Relaxed structures: Cs2BrClF2

In Cs2BrClF2, a fraction x of the Cl atoms was replaced by I. Every composition used one cell of 12 atoms with 2 of these sites, and the atoms and the lattice relaxed.

Cs2BrClF2 (I4mm), relaxed in HSE06 (our DFT code):
{"group": "I4mm", "cell": {"a": 4.297, "c": 20.354}, "sites": [["Br", "2a", 0, 0, 0.6081], ["Cl", "2a", 0, 0, 0.7173], ["Cs", "2a", 0, 0, 0.3331], ["Cs", "2a", 0, 0, 0.998], ["F", "2a", 0, 0, 0.4985], ["F", "2a", 0, 0, 0.8614]]}

Cs2BrClF2 (I4mm), relaxed in LDA (SIESTA):
{"group": "I4mm", "cell": {"a": 4.063, "c": 18.732}, "sites": [["Br", "2a", 0, 0, 0.3908], ["Cl", "2a", 0, 0, 0.2697], ["Cs", "2a", 0, 0, 0.6686], ["Cs", "2a", 0, 0, 0.9983], ["F", "2a", 0, 0, 0.1431], ["F", "2a", 0, 0, 0.5131]]}

Cs4Br2IClF4 (Amm2), relaxed in PBEsol (our DFT code):
{"group": "Amm2", "cell": {"a": 6.036, "b": 6.049, "c": 20.022}, "sites": [["Br", "2a", 0, 0, 0.6112], ["Br", "2b", 0.5, 0, 0.1029], ["Cl", "2a", 0, 0, 0.7239], ["Cs", "2a", 0, 0, 0.3426], ["Cs", "2a", 0, 0, 0.9999], ["Cs", "2b", 0.5, 0, 0.501], ["Cs", "2b", 0.5, 0, 0.8372], ["F", "2a", 0, 0, 0.4971], ["F", "2a", 0, 0, 0.8591], ["F", "2b", 0.5, 0, 0.351], ["F", "2b", 0.5, 0, 0.976], ["I", "2b", 0.5, 0, 0.2309]]}

Cs4Br2IClF4 (Amm2), relaxed in LDA (SIESTA):
{"group": "Amm2", "cell": {"a": 5.764, "b": 5.789, "c": 19.479}, "sites": [["Br", "2a", 0, 0, 0.6146], ["Br", "2b", 0.5, 0, 0.0979], ["Cl", "2a", 0, 0, 0.7316], ["Cs", "2a", 0, 0, 0.3441], ["Cs", "2a", 0, 0, 0.9999], ["Cs", "2b", 0.5, 0, 0.5002], ["Cs", "2b", 0.5, 0, 0.8353], ["F", "2a", 0, 0, 0.4949], ["F", "2a", 0, 0, 0.8574], ["F", "2b", 0.5, 0, 0.3535], ["F", "2b", 0.5, 0, 0.974], ["I", "2b", 0.5, 0, 0.2293]]}

Cs2BrIF2 (I4mm), relaxed in HSE06 (our DFT code):
{"group": "I4mm", "cell": {"a": 4.367, "c": 21.484}, "sites": [["Br", "2a", 0, 0, 0.6151], ["Cs", "2a", 0, 0, 0.0032], ["Cs", "2a", 0, 0, 0.3467], ["F", "2a", 0, 0, 0.4751], ["F", "2a", 0, 0, 0.8424], ["I", "2a", 0, 0, 0.7339]]}

Cs2BrIF2 (I4mm), relaxed in PBEsol (our DFT code):
{"group": "I4mm", "cell": {"a": 4.302, "c": 20.563}, "sites": [["Br", "2a", 0, 0, 0.6082], ["Cs", "2a", 0, 0, 0.0025], ["Cs", "2a", 0, 0, 0.3447], ["F", "2a", 0, 0, 0.4785], ["F", "2a", 0, 0, 0.8491], ["I", "2a", 0, 0, 0.7334]]}

Cs2BrIF2 (I4mm), relaxed in r2SCAN (our DFT code):
{"group": "I4mm", "cell": {"a": 4.33, "c": 21.074}, "sites": [["Br", "2a", 0, 0, 0.611], ["Cs", "2a", 0, 0, 0.0014], ["Cs", "2a", 0, 0, 0.3463], ["F", "2a", 0, 0, 0.4778], ["F", "2a", 0, 0, 0.8467], ["I", "2a", 0, 0, 0.7332]]}
